Relaxed structures: Zn4HfSnO8

In Zn4HfSnO8, one O atom in 16 (next to 2 Sn and 2 Zn) was replaced by N, F or S. All runs used one cell of 28 atoms, in which the atoms and the lattice relaxed.

Zn4HfSnO8 (P2/m), relaxed in r2SCAN+D3(BJ)-ATM:
{"group": "P2/m", "cell": {"a": 5.192, "b": 3.248, "c": 9.589, "beta": 90.25}, "sites": [["Hf", "1g", 0.5, 0, 0.5], ["O", "2m", 0.1826, 0, 0.3753], ["O", "2m", 0.3079, 0, 0.8751], ["O", "2n", 0.1485, 0.5, 0.1187], ["O", "2n", 0.3567, 0.5, 0.6199], ["Sn", "1a", 0, 0, 0], ["Zn", "2n", 0.0092, 0.5, 0.3221], ["Zn", "2n", 0.4857, 0.5, 0.8259]]}

N substituting for O (next to 2 Sn and 2 Zn) in Zn4HfSnO8 (P2/m), 1 in 16, spin-polarized, relaxed in r2SCAN:
28
Lattice="-5.2116 -3.2525 0.0225 5.2116 -3.2525 -0.0225 -0.0409 -3.2525 9.6505" pbc="T T T"
Sn -5.207 -3.25 0.025
Sn 0.004 -3.255 0.003
N 0.852 -4.879 1.105
O 0.78 -1.626 1.135
O -1.588 -3.253 1.241
O 3.623 -3.251 1.219
Zn -2.534 -4.879 1.678
Zn 2.686 -4.879 1.721
Zn 0.036 -4.879 3.138
Zn 0.037 -1.626 3.082
O 0.919 -6.501 3.626
O 0.919 -3.256 3.626
O -1.881 -4.879 3.682
O 3.343 -4.879 3.671
Hf -2.626 -6.503 4.845
Hf -2.626 -3.255 4.845
O -0.981 -6.499 6.027
O -3.388 -4.879 5.983
O 1.826 -4.879 5.959
O -0.981 -3.259 6.027
Zn -0.083 -8.131 6.553
Zn -0.075 -4.879 6.567
Zn 2.491 -4.879 7.946
Zn -2.723 -4.879 7.982
O -3.666 -6.509 8.416
O 1.546 -6.501 8.394
O -0.835 -8.131 8.486
O -0.822 -4.879 8.52

N substituting for O (next to 2 Sn and 2 Zn) in Zn4HfSnO8 (P2/m), 1 in 16, spin-polarized, relaxed in PBEsol:
28
Lattice="-5.203 -3.2529 0.0294 5.203 -3.2529 -0.0294 -0.0537 -3.2529 9.6111" pbc="T T T"
Sn 0.023 -6.494 0.012
Sn 0.023 -3.265 0.012
N 0.814 -4.879 1.155
O -1.606 -3.251 1.226
O 3.597 -3.255 1.197
O 0.774 -1.626 1.162
Zn -2.529 -4.879 1.671
Zn 2.668 -4.879 1.665
Zn 0.033 -4.879 3.048
Zn 0.019 -1.626 3.094
O 0.878 -6.501 3.646
O 3.309 -4.879 3.639
O 0.878 -3.258 3.646
O -1.888 -4.879 3.666
Hf -2.629 -6.503 4.823
Hf -2.629 -3.256 4.823
O 1.822 -4.879 5.935
O -0.985 -6.502 6.001
O -3.384 -4.879 5.965
O -0.985 -3.257 6.001
Zn -0.083 -8.132 6.518
Zn -0.078 -4.879 6.523
Zn 2.488 -4.879 7.91
Zn -2.713 -4.879 7.961
O -0.828 -8.132 8.437
O -3.643 -6.51 8.394
O 1.56 -6.502 8.364
O -0.809 -4.879 8.479

N substituting for O (next to 2 Sn and 2 Zn) in Zn4HfSnO8 (P2/m), 1 in 16, spin-polarized, relaxed in r2SCAN+D3(BJ)-ATM:
28
Lattice="-5.2031 -3.2479 0.0236 5.2031 -3.2479 -0.0236 -0.0429 -3.2479 9.6186" pbc="T T T"
Sn 0.006 -3.251 0.003
Sn -5.197 -3.245 0.027
N 0.851 -4.872 1.104
O 0.779 -1.624 1.133
O -1.586 -3.249 1.239
O 3.617 -3.247 1.215
Zn -2.532 -4.872 1.671
Zn 2.682 -4.872 1.71
Zn 0.032 -4.872 3.117
Zn 0.033 -1.624 3.073
O 0.911 -6.491 3.614
O 0.911 -3.253 3.614
O -1.881 -4.872 3.668
O 3.335 -4.872 3.657
Hf -2.624 -6.493 4.829
Hf 2.579 -6.498 4.805
O 1.821 -4.872 5.941
O -0.982 -6.49 6.011
O -3.385 -4.872 5.964
O -0.982 -3.254 6.011
Zn -0.082 -8.12 6.532
Zn -0.075 -4.872 6.544
Zn 2.489 -4.872 7.92
Zn -2.717 -4.872 7.957
O -3.657 -6.5 8.39
O 1.546 -6.492 8.366
O -0.833 -8.12 8.458
O -0.82 -4.872 8.493

N substituting for O (next to 2 Sn and 2 Zn) in Zn4HfSnO8 (P2/m), 1 in 16, spin-polarized, relaxed in HSE06:
28
Lattice="-5.2275 -3.2517 0.0245 5.2275 -3.2517 -0.0245 -0.0443 -3.2517 9.7189" pbc="T T T"
N 0.892 -4.878 1.037
O 0.794 -1.626 1.116
O -1.568 -3.253 1.249
O 3.659 -3.25 1.224
Zn -2.523 -4.878 1.682
Zn 2.707 -4.878 1.753
Zn 0.046 -1.626 3.082
Zn 0.019 -4.878 3.308
O 0.943 -6.503 3.634
O 0.943 -3.253 3.634
O -1.904 -4.878 3.719
O 3.361 -4.878 3.71
Hf -2.639 -6.503 4.887
Hf 2.588 -6.504 4.863
O -3.402 -4.878 6.022
O 1.822 -4.878 5.989
O -0.986 -6.492 6.057
O -0.986 -3.263 6.057
Zn -0.095 -8.129 6.6
Zn -0.085 -4.878 6.643
Zn -2.758 -4.878 8.047
Zn 2.489 -4.878 8.009
O 1.518 -6.494 8.435
O -0.851 -8.129 8.549
O -3.71 -6.513 8.46
O -0.846 -4.878 8.59
Sn -0.046 -6.5 9.714
Sn -0.046 -3.255 9.714

F substituting for O (next to 2 Sn and 2 Zn) in Zn4HfSnO8 (P2/m), 1 in 16, relaxed in r2SCAN:
28
Lattice="-5.2274 -3.2862 -0.0054 5.2274 -3.2862 0.0054 0.0108 -3.2862 9.7318" pbc="T T T"
O 0.732 -1.643 1.134
F 0.856 -4.929 1.204
O -1.614 -3.312 1.224
O 3.613 -3.26 1.23
Zn -2.57 -4.929 1.671
Zn 2.856 -4.929 1.806
Zn 0.123 -1.643 3.137
Zn 0.033 -4.929 3.362
O 0.998 -6.553 3.632
O 0.998 -3.305 3.632
O -1.881 -4.929 3.72
O 3.425 -4.929 3.757
Hf -2.604 -6.572 4.88
Hf 2.623 -6.573 4.886
O -0.929 -6.565 6.025
O -3.373 -4.929 6.006
O 1.865 -4.929 6.014
O -0.929 -3.294 6.025
Zn -0.074 -8.216 6.571
Zn -0.053 -4.929 6.581
Zn -2.754 -4.929 8.017
Zn 2.527 -4.929 8.054
O -3.613 -6.578 8.517
O 1.615 -6.567 8.523
O -0.822 -4.929 8.505
O -0.765 -8.216 8.559
Sn -0.059 -6.521 9.653
Sn -0.059 -3.338 9.653

F substituting for O (next to 2 Sn and 2 Zn) in Zn4HfSnO8 (P2/m), 1 in 16, relaxed in PBEsol:
28
Lattice="-5.2211 -3.2865 -0.0028 5.2211 -3.2865 0.0028 0.0059 -3.2865 9.7128" pbc="T T T"
O 0.728 -1.643 1.143
F 0.857 -4.93 1.211
O -1.623 -3.314 1.223
O 3.598 -3.259 1.226
Zn -2.57 -4.93 1.671
Zn 2.862 -4.93 1.797
Zn 0.117 -1.643 3.14
Zn 0.029 -4.93 3.378
O 0.987 -6.555 3.633
O 0.987 -3.305 3.633
O -1.89 -4.93 3.711
O 3.413 -4.93 3.75
Hf -2.604 -6.573 4.873
Hf 2.617 -6.573 4.876
O -0.923 -6.565 6.003
O -3.366 -4.93 5.997
O 1.866 -4.93 6.004
O -0.923 -3.295 6.003
Zn -0.074 -8.216 6.548
Zn -0.052 -4.93 6.56
Zn -2.756 -4.93 8.004
Zn 2.517 -4.93 8.039
O -0.769 -8.216 8.525
O -3.604 -6.578 8.5
O 1.617 -6.568 8.503
O -0.825 -4.93 8.475
Sn -0.064 -6.523 9.633
Sn -0.064 -3.337 9.633

F substituting for O (next to 2 Sn and 2 Zn) in Zn4HfSnO8 (P2/m), 1 in 16, relaxed in r2SCAN+D3(BJ)-ATM:
28
Lattice="-5.2182 -3.2819 -0.004 5.2182 -3.2819 0.004 0.0081 -3.2819 9.6985" pbc="T T T"
O 0.73 -1.641 1.131
F 0.852 -4.923 1.2
O -1.612 -3.308 1.223
O 3.606 -3.256 1.227
Zn -2.569 -4.923 1.668
Zn 2.846 -4.923 1.796
Zn 0.118 -1.641 3.126
Zn 0.028 -4.923 3.347
O 0.994 -6.544 3.615
O 0.994 -3.302 3.615
O -1.882 -4.923 3.705
O 3.417 -4.923 3.742
Hf -2.602 -6.564 4.864
Hf 2.616 -6.564 4.868
O -0.926 -6.556 6.004
O -3.368 -4.923 5.988
O 1.861 -4.923 5.996
O -0.926 -3.29 6.004
Zn -0.074 -8.205 6.549
Zn -0.052 -4.923 6.559
Zn -2.749 -4.923 7.991
Zn 2.522 -4.923 8.027
O -0.765 -8.205 8.529
O -3.606 -6.569 8.491
O 1.612 -6.558 8.495
O -0.822 -4.923 8.476
Sn -0.061 -6.512 9.621
Sn -0.061 -3.333 9.621

F substituting for O (next to 2 Sn and 2 Zn) in Zn4HfSnO8 (P2/m), 1 in 16, relaxed in HSE06:
28
Lattice="-5.2421 -3.2854 -0.0122 5.2421 -3.2854 0.0122 0.0234 -3.2854 9.7857" pbc="T T T"
O 0.736 -1.643 1.126
F 0.867 -4.928 1.191
O -1.602 -3.309 1.225
O 3.64 -3.262 1.237
Zn -2.566 -4.928 1.668
Zn 2.868 -4.928 1.824
Zn 0.135 -1.643 3.148
Zn 0.044 -4.928 3.391
O 1.014 -6.554 3.658
O -1.876 -4.928 3.748
O 1.014 -3.303 3.658
O 3.44 -4.928 3.784
Hf -2.606 -6.57 4.904
Hf 2.636 -6.571 4.916
O -3.378 -4.928 6.031
O 1.873 -4.928 6.044
O -0.939 -6.563 6.061
O -0.939 -3.293 6.061
Zn -0.074 -8.213 6.605
Zn -0.055 -4.928 6.621
Zn -2.757 -4.928 8.057
Zn 2.542 -4.928 8.1
O -0.754 -8.213 8.619
O -3.623 -6.577 8.563
O 1.619 -6.564 8.575
O -0.815 -4.928 8.565
Sn -0.048 -6.515 9.702
Sn -0.048 -3.341 9.702

S substituting for O (next to 2 Sn and 2 Zn) in Zn4HfSnO8 (P2/m), 1 in 16, relaxed in r2SCAN:
28
Lattice="-5.2779 -3.2808 -0.0208 5.2779 -3.2808 0.0208 0.0393 -3.2808 9.8173" pbc="T T T"
O -1.701 -3.301 1.045
O 3.577 -3.26 1.066
O 0.715 -1.64 1.132
S 0.863 -4.921 1.377
Zn -2.567 -4.921 1.597
Zn 3.043 -4.921 1.832
Zn 0.19 -1.64 3.206
Zn 0.04 -4.921 3.527
O -1.912 -4.921 3.724
O 3.493 -4.921 3.79
O 0.972 -6.587 3.882
O 0.972 -3.255 3.882
Hf -2.589 -6.558 4.94
Hf -2.589 -3.284 4.94
O -0.926 -6.545 6.121
O -3.33 -4.921 6.092
O 1.934 -4.921 6.073
O -0.926 -3.297 6.121
Zn -0.013 -8.202 6.588
Zn 0 -4.921 6.657
Zn -2.773 -4.921 8.101
Zn 2.604 -4.921 8.082
O -3.699 -6.599 8.451
O 1.579 -6.524 8.472
O -0.766 -8.202 8.562
O -0.825 -4.921 8.586
Sn -0.027 -6.515 9.696
Sn -0.027 -3.327 9.696

S substituting for O (next to 2 Sn and 2 Zn) in Zn4HfSnO8 (P2/m), 1 in 16, relaxed in PBEsol:
28
Lattice="-5.2717 -3.2793 -0.0121 5.2717 -3.2793 0.0121 0.0232 -3.2793 9.7859" pbc="T T T"
O -1.711 -3.298 1.04
O 3.561 -3.26 1.052
O 0.719 -1.64 1.143
S 0.851 -4.919 1.396
Zn -2.56 -4.919 1.607
Zn 3.034 -4.919 1.816
Zn 0.178 -1.64 3.199
Zn 0.017 -4.919 3.535
O -1.933 -4.919 3.706
O 3.476 -4.919 3.774
O 0.955 -6.582 3.87
O 0.955 -3.256 3.87
Hf -2.596 -6.557 4.928
Hf -2.596 -3.281 4.928
O -0.924 -6.541 6.09
O -3.329 -4.919 6.077
O 1.927 -4.919 6.051
O -0.924 -3.297 6.09
Zn -0.018 -8.198 6.559
Zn -0.005 -4.919 6.629
Zn -2.781 -4.919 8.085
Zn 2.59 -4.919 8.063
O -3.7 -6.594 8.425
O 1.571 -6.523 8.437
O -0.775 -8.198 8.521
O -0.833 -4.919 8.547
Sn -0.037 -6.514 9.669
Sn -0.037 -3.324 9.669

S substituting for O (next to 2 Sn and 2 Zn) in Zn4HfSnO8 (P2/m), 1 in 16, relaxed in r2SCAN+D3(BJ)-ATM:
28
Lattice="-5.2687 -3.2753 -0.019 5.2687 -3.2753 0.019 0.0359 -3.2753 9.7833" pbc="T T T"
O -1.703 -3.297 1.038
O 3.566 -3.254 1.057
O 0.713 -1.638 1.13
S 0.859 -4.913 1.376
Zn -2.565 -4.913 1.601
Zn 3.035 -4.913 1.821
Zn 0.185 -1.638 3.191
Zn 0.035 -4.913 3.521
O -1.914 -4.913 3.704
O 3.486 -4.913 3.774
O 0.966 -6.577 3.869
O 0.966 -3.249 3.869
Hf -2.586 -6.547 4.924
Hf -2.586 -3.278 4.924
O -0.923 -6.533 6.1
O -3.323 -4.913 6.074
O 1.931 -4.913 6.053
O -0.923 -3.293 6.1
Zn -0.011 -8.188 6.563
Zn 0.003 -4.913 6.637
Zn -2.769 -4.913 8.076
Zn 2.6 -4.913 8.057
O -3.696 -6.589 8.42
O 1.573 -6.513 8.439
O -0.765 -8.188 8.53
O -0.827 -4.913 8.556
Sn -0.03 -6.505 9.662
Sn -0.03 -3.321 9.662

S substituting for O (next to 2 Sn and 2 Zn) in Zn4HfSnO8 (P2/m), 1 in 16, relaxed in HSE06:
28
Lattice="-5.2874 -3.282 -0.0317 5.2874 -3.282 0.0317 0.0594 -3.282 9.8696" pbc="T T T"
O -1.689 -3.3 1.055
O 3.599 -3.264 1.087
O 0.715 -1.641 1.124
S 0.864 -4.923 1.362
Zn -2.568 -4.923 1.571
Zn 3.05 -4.923 1.858
Zn 0.208 -1.641 3.236
Zn 0.058 -4.923 3.53
O -1.893 -4.923 3.764
O 3.512 -4.923 3.821
O 1.001 -6.586 3.893
O 1.001 -3.26 3.893
Hf -2.583 -6.558 4.961
Hf -2.583 -3.288 4.961
O -3.331 -4.923 6.114
O 1.945 -4.923 6.105
O -0.925 -6.55 6.153
O -0.925 -3.296 6.153
Zn -0.01 -8.205 6.633
Zn -0.001 -4.923 6.691
Zn -2.768 -4.923 8.14
Zn 2.617 -4.923 8.12
O -3.696 -6.601 8.498
O 1.592 -6.527 8.53
O -0.756 -8.205 8.622
O -0.809 -4.923 8.641
Sn -0.01 -6.514 9.747
Sn -0.01 -3.332 9.747
